Crystal record: Mn4FeCo3Al4 (I4mm)

Mn4FeCo3Al4 was derived from MnFeAl (P4/nmm) by replacing 75% of the Fe by Co in an ordered pattern.

The geometry is from PBEsol (our DFT code, 420 eV cutoff) under symmetry constraints. Values from the machine-learned potential MACE-MPA-0 and N12 (VASP) follow a separate relaxation.

Computing times, on virtual CPUs of a shared AMD EPYC server
Method | k-points | One run
PBEsol (our DFT code) | 8×8×8 | 2.7 min on 1 CPU
N12 (VASP) | 8×8×8 | not given
r2SCAN (our DFT code) | 8×8×8 | 3.4 min on 1 CPU
MACE-MPA-0 | n/a | under 1 s on 1 CPU
PBEsol+DMFT (w2dynamics) | 10×10×10 | not given
One run is the wall time to compute the 12-atom cell from scratch, at fixed geometry with those k-points, plus any analysis of its bands, orbitals and charges, which differs between methods. DMFT's k-points and times are for primitive cells, which can have fewer atoms, and one run covers its bands and all the iterations of its loop.

The formation energy's elemental references include antiferromagnetic fcc Mn. N12 is a nonseparable gradient functional of the Minnesota family, fitted to molecules and solids. Bulk Mn4FeCo3Al4 was computed with parallel spins. At its relaxed geometry under PBEsol, the lower of two antiparallel starts ends within 15 meV per magnetic atom, so the true order is left open.

data_Mn4FeCo3Al4
_symmetry_space_group_name_H-M 'I4mm'
_symmetry_Int_Tables_number 107
_cell_length_a 3.909
_cell_length_b 3.909
_cell_length_c 17.732
_cell_angle_alpha 90
_cell_angle_beta 90
_cell_angle_gamma 90
loop_
_atom_site_label
_atom_site_fract_x
_atom_site_fract_y
_atom_site_fract_z
Al1 0 0.5 0.1246
Al2 0 0 0.3765
Al3 0 0 0.8761
Mn1 0 0.5 0.286
Mn2 0 0 0.7147
Mn3 0 0 0.2154
Co1 0 0.5 0.4591
Co2 0 0 0.5416
Fe1 0 0 0.0364

Property | Method and value
Formation energy (eV/atom) | PBEsol gives −0.294, MACE-MPA-0 gives −0.289, N12 gives −0.382
Spin moment per atom (μB) | PBEsol gives 0.56, N12 gives 0.54
Volume per atom (Å³) | PBEsol gives 11.29, MACE-MPA-0 gives 11.66, N12 gives 11.23
Bulk modulus (GPa) | PBEsol gives 202, MACE-MPA-0 gives 162

It has no band gap in PBEsol, and the states at the Fermi level are mainly Mn d and Co d. The hybrid HSE06 in our DFT code has no result, as its electronic state failed the program's own checks. Dynamical mean-field theory (PBEsol+DMFT in w2dynamics; U = 7.3 eV and J = 0.88 eV on Co d; U = 6.6 eV and J = 0.82 eV on Fe d; U = 6 eV and J = 0.76 eV on Mn d) describes the paramagnet at 600 K. Such results depend on U and J. The paramagnet is a bad metal, in which d electrons of Fe scatter too strongly to form quasiparticles, so it has no mass enhancement. It has unscreened d moments of up to 1.8 μB.

At 0 K, PBEsol finds no imaginary vibration at the zone centre. Its PBEsol energy of mixing from MnFeAl and MnCoAl in the P4/nmm structure is −18 meV/atom.